ScMn6GaGe5 (P-6m2)

The starting structure is Materials Project mp-1219367.

Method
VASP relaxed the atoms and the lattice in PBE, with PBE PAW potentials (Sc_sv, Mn_pv, Ga_d, Ge_d), a 520 eV cutoff, Gaussian smearing of 0.1 eV and 6×6×3 k-points along the computed cell's own vectors. The spins are collinear and spin–orbit coupling is left out, so no moment has an orbital part. An atom's moment is the part within a sphere round it, so the atoms' moments needn't add up to the cell's. In a test, such moments on V to Ni lay typically 0.2 to 0.4 μB from measured ordered moments. In a test, a search of spin orders like the one below ended with antiparallel spins for three in four known antiferromagnets, and with parallel ones for seven in eight ferromagnets.

Computing times, on virtual CPUs of a shared Intel Xeon server
Method | k-points | Work | Runs | Total CPU time
PBE (VASP) | 6×6×3 | 1 cell of 13 atoms, relaxed | 5 | 3.9 h
A total includes any relaxation, mostly from another method's geometry, and further runs for band edges, spin states, other properties or references, whose cells and meshes can differ.

The PBE formation energy is against the pure elements, each relaxed by the same method, and has no fitted corrections. In a test on known compounds, such values lay typically 0.05 eV per atom from measured enthalpies, and over 0.18 in one case of ten. It doesn't show whether the crystal is stable against other compounds.

Structure
The crystal is hexagonal, P-6m2 (No. 187), with a = 5.109 Å, c = 8.157 Å. These and the sites are of the conventional cell, and the computed one has 13 atoms.

Element | Site | Position | Spin moment in PBE (μB)
Sc | 1a | 0, 0, 0 | −0.28
Mn | 6n | 0.0008, 0.5004, 0.2467 | 2.03
Ga | 1f | 2/3, 1/3, 1/2 | −0.09
Ge | 1c | 1/3, 2/3, 0 | −0.10
Ge | 1e | 2/3, 1/3, 0 | −0.10
Ge | 2g | 0, 0, 0.3382 | −0.10
Ge | 1d | 1/3, 2/3, 1/2 | −0.11

Results
Property | Method and value
Net spin moment of the 13-atom cell | PBE gives 11.17 μB
Formation energy | PBE gives −0.295 eV/atom
Volume | PBE gives 14.18 Å³ per atom

In PBE the state given has parallel spins, and no gap or one of under 0.1 eV. Its spins started with sizes of 4 μB on Mn. The crystal was first relaxed from a start with parallel spins, and two other patterns of signs were then tried at that geometry. The first state is the one given. The nearest other had antiparallel spins that cancel, and lay 30 meV per atom of Mn above it. An order that wasn't tried may lie lower. The relaxation kept the symmetry of the atoms and their starting spins. Any distortions of under 0.02 Å were then averaged out.